Orthorhombic Hf2Au3Al3 from first principles

This crystal was modelled from Hf2Au3Ga3 (Amm2; itself made from RhZn3 by substitution) by replacing Ga by Al.

PBEsol: plane-wave DFT (GPAW), gave the structure
SevenNet-0: machine-learned potential, relaxed for itself

Computing times, on virtual CPUs of a shared server
Method | k-points | One run
PBEsol (GPAW) | 8×7×7 | 1.9 min on 4 CPUs
LAK (VASP) | 8×7×7 | not given
SevenNet-0 | n/a | under 1 s on 1 CPU
One run is the wall time to compute the 8-atom cell from scratch, at fixed geometry with those k-points, plus any analysis of its bands, orbitals and charges, which differs between methods.

A machine-learned potential finds that this structure, once disturbed, distorts and gains at least 21 meV per atom. The density of states is a broadened average over interpolated bands, and can be 20% or more from the value at the Fermi level itself.

The crystal is orthorhombic (Amm2). Its primitive cell in extended XYZ format, in Å:
8
Lattice="0 0 -4.6589 4.9578 2.9982 0 4.9578 -2.9982 0" pbc="T T T"
Al 4.195 -1.583 -2.329
Al 4.195 1.583 -2.329
Al 8.353 0 0
Hf 3.207 0 0
Hf 6.651 0 -2.329
Au 1.706 0 -2.329
Au 5.679 1.45 0
Au 5.679 -1.45 0

At 0 K, SevenNet-0 finds it unstable against strain.

Property | PBEsol | SevenNet-0
Formation energy (eV/atom) | −0.464 | −0.501
Volume per atom (Å³) | 17.31 | 17.67
Density of states at E_F (states/eV per atom) | 0.46 | n/a

It has no band gap in PBEsol, and the states at the Fermi level are mainly Hf d and Au d.